TiTa2IrCo8 (Cm)

The starting structure is that of TaCo3 (Pm-3m), with 1/3 of the Ta replaced by Ti and 1/9 of the Co replaced by Ir in one ordered arrangement.

PBE: plane-wave DFT (VASP), gave the structure
PET-OMat-S: machine-learned potential, relaxed for itself

Computing times, on virtual CPUs of a shared server
Method | k-points | One run
PBE (VASP) | 7×7×5 | 2.6 min on 6 CPUs
PET-OMat-S | n/a | under 1 s on 1 CPU
One run is the wall time to compute the 12-atom cell from scratch, at fixed geometry with those k-points, plus any analysis of its bands, orbitals and charges, which differs between methods.

The density of states is a broadened average over interpolated bands, and can be 20% or more from the value at the Fermi level itself. The properties listed below are for a state with no moment on Co.

The crystal is monoclinic, Cm (No. 8), with a = 8.942 Å, b = 5.197 Å, c = 6.316 Å, β = 90.2°. Its sites are Ti 2a (0.671, 0, 0.660); Co 2a (0.166, 0, 0.669), 4b (0.250, 0.251, 0.998), 4b (0.083, 0.249, 0.340), 2a (0.832, 0, 0.334), 4b (0.417, 0.254, 0.663); Ta 2a (0.000, 0, 0.003), 2a (0.329, 0, 0.338); Ir 2a (0.502, 0, 0.996).

Formation energy (eV/atom): PBE gives −0.288, PET-OMat-S gives −0.295
Volume per atom (Å³): PBE gives 12.23, PET-OMat-S gives 12.25
Bulk modulus (GPa): PET-OMat-S gives 210
Density of states within 0.4 eV of E_F (states/eV per atom): PBE gives 1.13

It has no band gap in PBE, and the states at the Fermi level are mainly Co d.

At 0 K, PET-OMat-S finds no imaginary vibration in a supercell of 48 atoms.